Relaxed structures: InBr

In InBr, one In atom in 12 was replaced by Zn, Cd or Hg. All runs used one cell of 24 atoms, in which the atoms and the lattice relaxed.

InBr (Cmcm), relaxed in PBE (VASP):
{"group": "Cmcm", "cell": {"a": 4.627, "b": 12.682, "c": 4.668}, "sites": [["Br", "4c", 0, 0.1483, 0.75], ["In", "4c", 0, 0.3885, 0.75]]}

InBr (Cmcm), relaxed in PBEsol (CP2K):
{"group": "Cmcm", "cell": {"a": 4.493, "b": 12.13, "c": 4.518}, "sites": [["Br", "4c", 0, 0.1473, 0.75], ["In", "4c", 0, 0.3955, 0.75]]}

Zn substituting for In in InBr (Cmcm), 1 in 12, relaxed in PBE (VASP):
{"group": "Amm2", "cell": {"a": 8.972, "b": 14.033, "c": 12.442}, "sites": [["Br", "2a", 0, 0, 0.512], ["Br", "2b", 0.5, 0, 0.4964], ["Br", "4c", 0.2477, 0, 0.1717], ["Br", "4d", 0, 0.1687, 0.9844], ["Br", "4e", 0.5, 0.1706, 0.9766], ["Br", "8f", 0.2474, 0.1684, 0.6926], ["In", "2b", 0.5, 0, 0.7387], ["In", "4c", 0.21, 0, 0.9091], ["In", "4d", 0, 0.1614, 0.2292], ["In", "4e", 0.5, 0.1624, 0.2166], ["In", "8f", 0.2557, 0.1679, 0.4475], ["Zn", "2a", 0, 0, 0.7176]]}

Zn substituting for In in InBr (Cmcm), 1 in 12, relaxed in PBEsol (CP2K):
{"group": "Amm2", "cell": {"a": 8.543, "b": 13.773, "c": 12.046}, "sites": [["Br", "2a", 0, 0, 0.5084], ["Br", "2b", 0.5, 0, 0.4905], ["Br", "4c", 0.2465, 0, 0.1752], ["Br", "4d", 0, 0.1695, 0.9845], ["Br", "4e", 0.5, 0.1677, 0.9759], ["Br", "8f", 0.2475, 0.1674, 0.6912], ["In", "2b", 0.5, 0, 0.7371], ["In", "4c", 0.2197, 0, 0.9131], ["In", "4d", 0, 0.1646, 0.2328], ["In", "4e", 0.5, 0.1652, 0.222], ["In", "8f", 0.2529, 0.167, 0.4414], ["Zn", "2a", 0, 0, 0.7268]]}

Cd substituting for In in InBr (Cmcm), 1 in 12, spin-polarized, relaxed in PBEsol (CP2K) (doubtful):
{"group": "Amm2", "cell": {"a": 8.64, "b": 13.74, "c": 12.091}, "sites": [["Br", "2a", 0, 0, 0.4861], ["Br", "2b", 0.5, 0, 0.4849], ["Br", "4c", 0.2467, 0, 0.1841], ["Br", "4d", 0, 0.1691, 0.9874], ["Br", "4e", 0.5, 0.1636, 0.9779], ["Br", "8f", 0.2493, 0.1665, 0.6884], ["Cd", "2a", 0, 0, 0.7245], ["In", "2b", 0.5, 0, 0.7331], ["In", "4c", 0.2294, 0, 0.924], ["In", "4d", 0, 0.1652, 0.2334], ["In", "4e", 0.5, 0.166, 0.223], ["In", "8f", 0.2539, 0.1676, 0.4396]]}

Hg substituting for In in InBr (Cmcm), 1 in 12, relaxed in PBE (VASP):
{"group": "Amm2", "cell": {"a": 8.866, "b": 14.115, "c": 12.643}, "sites": [["Br", "2a", 0, 0, 0.4744], ["Br", "2b", 0.5, 0, 0.4835], ["Br", "4c", 0.2425, 0, 0.1817], ["Br", "4d", 0, 0.1706, 0.986], ["Br", "4e", 0.5, 0.1648, 0.9782], ["Br", "8f", 0.2617, 0.172, 0.6818], ["Hg", "2a", 0, 0, 0.7542], ["In", "2b", 0.5, 0, 0.7238], ["In", "4c", 0.2465, 0, 0.938], ["In", "4d", 0, 0.1666, 0.2244], ["In", "4e", 0.5, 0.1689, 0.2214], ["In", "8f", 0.2475, 0.1636, 0.4444]]}

Hg substituting for In in InBr (Cmcm), 1 in 12, relaxed in PBEsol (CP2K):
{"group": "Amm2", "cell": {"a": 8.53, "b": 13.829, "c": 12.113}, "sites": [["Br", "2a", 0, 0, 0.477], ["Br", "2b", 0.5, 0, 0.4827], ["Br", "4c", 0.2448, 0, 0.1847], ["Br", "4d", 0, 0.1697, 0.9847], ["Br", "4e", 0.5, 0.1666, 0.9774], ["Br", "8f", 0.2588, 0.171, 0.6844], ["Hg", "2a", 0, 0, 0.7471], ["In", "2b", 0.5, 0, 0.731], ["In", "4c", 0.2418, 0, 0.932], ["In", "4d", 0, 0.1673, 0.2304], ["In", "4e", 0.5, 0.1681, 0.2254], ["In", "8f", 0.2502, 0.1636, 0.4388]]}
